MnIrAl2 (P4/mmm)

This crystal was modelled from MnNiAl2 (P4/mmm; itself made from NiAl by substitution) by replacing Ni by Ir.

The DFT code relaxed the cell in PBEsol, with the DFT code's soft PAW datasets, plane waves to 420 eV, Gaussian smearing of 0.1 eV. That geometry also served for r2SCAN. A copy was also relaxed with the machine-learned potential SevenNet-0.

Computing times, on virtual CPUs of a shared Intel Xeon (Granite Rapids) server
Method | k-points | One run
PBEsol | 10×10×14 | 2.6 min on 1 CPU
r2SCAN | 10×10×14 | 3.6 min on 2 CPUs
SevenNet-0 | n/a | under 1 s on 1 CPU
One run is the wall time to compute the 4-atom cell from scratch, at fixed geometry with those k-points, plus any analysis of its bands, orbitals and charges, which differs between methods.

The density of states is a broadened average over interpolated bands, and can be 20% or more from the value at the Fermi level itself. The formation energy's elemental references include antiferromagnetic fcc Mn. Bulk MnIrAl2 was computed with parallel spins. At its relaxed geometry under PBEsol, the lower of two antiparallel starts ends within 15 meV per magnetic atom, so the true order is left open.

Property | Method and value
Formation energy (eV/atom) | PBEsol gives −0.571, SevenNet-0 gives −0.648
Spin moment per atom (μB) | PBEsol gives 0.39, r2SCAN gives 0.63
Volume per atom (Å³) | PBEsol gives 12.87, SevenNet-0 gives 13.47
Bulk modulus (GPa) | PBEsol gives 204, SevenNet-0 gives 179
Density of states at E_F (states/eV per atom) | PBEsol gives 0.52, r2SCAN gives 0.48
Shear modulus (GPa) | PBEsol gives 112, SevenNet-0 gives 64
Debye temperature from elasticity (K) | PBEsol gives 479, SevenNet-0 gives 368

It has no band gap in PBEsol, and the states at the Fermi level are mainly Mn d.

At 0 K, PBEsol finds no imaginary vibration at the zone centre, though SevenNet-0 finds it unstable, with imaginary vibration in a supercell of 64 atoms (down to 92i cm⁻¹).

The crystal is tetragonal (P4/mmm). Its primitive cell in POSCAR format:
MnIrAl2
1.0
4.1959 0 0
0 4.1959 0
0 0 2.9235
Al Mn Ir
2 1 1
Direct
0.5 0 0.5
0 0.5 0.5
0 0 0
0.5 0.5 0